Monoclinic Cs2Ag2Cd2Te3Se from first principles

Cs2Ag2Cd2Te3Se was derived from CsLiCdTe2 (I-4m2) by replacing 25% of the Te by Se in an ordered pattern, then replacing Li by Ag.

How was it computed?
Structure relaxed by r2SCAN in our DFT code. Also run on that structure: the hybrid HSE06 (our DFT code). Relaxed separately: PBEsol (our DFT code).

Computing times, on virtual CPUs of a shared AMD EPYC server
Method | k-points | One run
r2SCAN (our DFT code) | 4×4×4 | 2.3 min on 1 CPU
PBEsol (our DFT code) | 4×4×4 | 71 s on 1 CPU
r2SCAN+D3(BJ)-ATM (our DFT code) | 4×4×4 | 58 s on 1 CPU
r2SCAN-L (VASP) | 4×4×4 | not given
HSE06 (our DFT code) | 3×2×3 | 59 s on 2 CPUs
DD-RSH-CAM (our DFT code) | 3×2×3 | 72 s on 2 CPUs
One run is the wall time to compute the 10-atom cell from scratch, at fixed geometry with those k-points, plus any analysis of its bands, orbitals and charges, which differs between methods. One run of DD-RSH-CAM (our DFT code) leaves out the run for its permittivity.

Spin-orbit coupling is left out of the properties listed below, though the crystal holds Te.

Where are the atoms?
The crystal is monoclinic (C2). Its primitive cell in extended XYZ format, in Å:
10
Lattice="4.6013 4.5631 0 4.6058 -4.5676 0 -2.3007 -2.2815 -7.8961" pbc="T T T"
Ag 4.585 -2.282 -3.904
Ag 4.622 2.277 -3.904
Cd 2.304 -4.488 -3.91
Cd 2.302 -0.08 -3.91
Se 2.303 -2.284 -2.28
Te 2.301 2.282 -2.19
Te 0 0 -5.669
Te 4.604 -0.002 -5.679
Cs 0 0 -0.06
Cs 4.604 -0.002 -0.078

What is known of its stability?
At 0 K, r2SCAN finds no imaginary vibration at the zone centre.

What does the calculation predict?
Property | Method and value
Band gap (eV) | r2SCAN gives 1.32, HSE06 gives 1.70, PBEsol gives 0.87
Formation energy (eV/atom) | r2SCAN gives −0.761, PBEsol gives −0.599
Volume per atom (Å³) | r2SCAN gives 33.19, PBEsol gives 31.19
Mean static permittivity | r2SCAN gives 12.6
Bulk modulus (GPa) | PBEsol gives 24
Harmonic-mean electron mass (m_e) | r2SCAN gives 0.195, PBEsol gives 0.143

In r2SCAN the gap is direct. The hybrid DD-RSH-CAM in our DFT code disagrees on the band gap, giving 2.13 eV.